TiTaCoAl (Pmmm)

This crystal was modelled from TiMoCoAl (Pmmm; itself made from TiCo3 by substitution) by replacing Mo by Ta.

We optimised the atoms and lattice with plane-wave PBE in VASP, keeping the symmetry. For comparison we relaxed it with the machine-learned potential PET-OMat-S.

Computing times, on virtual CPUs of a shared server
Method | k-points | One run
PBE (VASP) | 8×11×9 | 79 s on 2 CPUs
r2SCAN (VASP) | 8×11×9 | 9.1 min on 2 CPUs
PET-OMat-S | n/a | under 1 s on 1 CPU
One run is the wall time to compute the 4-atom cell from scratch, at fixed geometry with those k-points, plus any analysis of its bands, orbitals and charges, which differs between methods.

The cell's proportions changed by 47% as it relaxed. A machine-learned potential finds that this structure, once disturbed, distorts and gains at least 13 meV per atom. The density of states is a broadened average over interpolated bands, and can be 20% or more from the value at the Fermi level itself. The properties listed below are for a state with no moment on Co. The Fermi velocity is from interpolated bands, which at times puts it 10 to 20% too low.

Orthorhombic, Pmmm (No. 47), with a = 3.601 Å, b = 3.995 Å, c = 4.131 Å
Al 1f (1/2, 1/2, 0)
Ti 1a (0, 0, 0)
Co 1g (0, 1/2, 1/2)
Ta 1d (1/2, 0, 1/2)

Property | Method and value
Formation energy (eV/atom) | PBE gives −0.228, PET-OMat-S gives −0.232
Volume per atom (Å³) | PBE gives 14.86, PET-OMat-S gives 14.89
Bulk modulus (GPa) | PET-OMat-S gives 150
Density of states at E_F (states/eV per atom) | PBE gives 1.04
Mean Fermi velocity (10⁵ m/s) | PBE gives 3.3

It has no band gap in PBE, and the states at the Fermi level are mainly Co d and Ti d. The force field EAM has no result, as it relaxes the crystal to another structure.

At 0 K, PET-OMat-S finds it unstable, with imaginary vibration in a supercell of 32 atoms (down to 103i cm⁻¹).